Computed properties of Mn2InGa (P4/mmm)

This crystal was derived from Ti2InGa (P4/mmm) by replacing Ti by Mn.

Method
We optimised the atoms and lattice with plane-wave r2SCAN in our DFT code, keeping the symmetry. For comparison we relaxed it with the hybrid HSE06 (our DFT code) and PBEsol (our DFT code).

Computing times, on virtual CPUs of a shared AMD EPYC server
Method | k-points | One run
r2SCAN (our DFT code) | 12×12×5 | 55 s on 1 CPU
r2SCAN (VASP) | 12×12×5 | not given
PBEsol (our DFT code) | 12×12×5 | 28 s on 1 CPU
r2SCAN+SOC (VASP) | 12×12×5 | not given
MS2 (VASP) | 12×12×5 | not given
HSE06 (our DFT code) | 10×10×4 | 40 s on 6 CPUs
HISS (our DFT code) | 10×10×4 | 43 s on 6 CPUs
PBEsol+DMFT (w2dynamics) | 18×18×8 | not given
One run is the wall time to compute the 4-atom cell from scratch, at fixed geometry with those k-points, plus any analysis of its bands, orbitals and charges, which differs between methods. DMFT's k-points and times are for primitive cells, which can have fewer atoms, and one run covers its bands and all the iterations of its loop.

r2SCAN tends to overstate a metal's moments. The formation energy's elemental references include antiferromagnetic fcc Mn. HSE06 tends to make a metal's bands too wide and its moments too large, so a GGA is often nearer to measurement. The density of states is a broadened average over interpolated bands, and can be 20% or more from the value at the Fermi level itself. Bulk Mn2InGa was computed with parallel spins. At its relaxed geometry under PBEsol, the lower of two antiparallel starts ends within 15 meV per magnetic atom, so the true order is left open. That test may not hold for r2SCAN, which finds much larger moments.

Structure
The crystal is tetragonal (P4/mmm). Its primitive cell in extended XYZ format, in Å:
4
Lattice="2.9084 0 0 0 2.9084 0 0 0 7.7493" pbc="T T T"
Mn 0 0 2.109
Mn 0 0 5.64
Ga 1.454 1.454 3.875
In 1.454 1.454 0

Stability
At 0 K, r2SCAN finds no imaginary vibration at the zone centre.

Properties
Formation energy (eV/atom): r2SCAN gives −0.077, HSE06 gives −0.057, PBEsol gives 0.062
Spin moment per atom (μB): r2SCAN gives 1.80, HSE06 gives 2.10, PBEsol gives 1.26
Volume per atom (Å³): r2SCAN gives 16.39, HSE06 gives 18.28, PBEsol gives 14.43
Bulk modulus (GPa): HSE06 gives 67, PBEsol gives 127
Density of states at E_F (states/eV per atom): r2SCAN gives 0.64, HSE06 gives 0.31, PBEsol gives 0.47

It has no band gap in r2SCAN, and the states at the Fermi level are mainly Mn d. It has none in HSE06 or HISS either. r2SCAN-L in the program VASP has no result, as it failed a test of convergence. Dynamical mean-field theory (PBEsol+DMFT in w2dynamics; U = 6 eV and J = 0.76 eV on Mn d) describes the paramagnet at 600 K. Such results depend on U and J. The paramagnet is a bad metal, in which d electrons of Mn scatter too strongly to form quasiparticles, so it has no mass enhancement. It has unscreened d moments of up to 3.3 μB.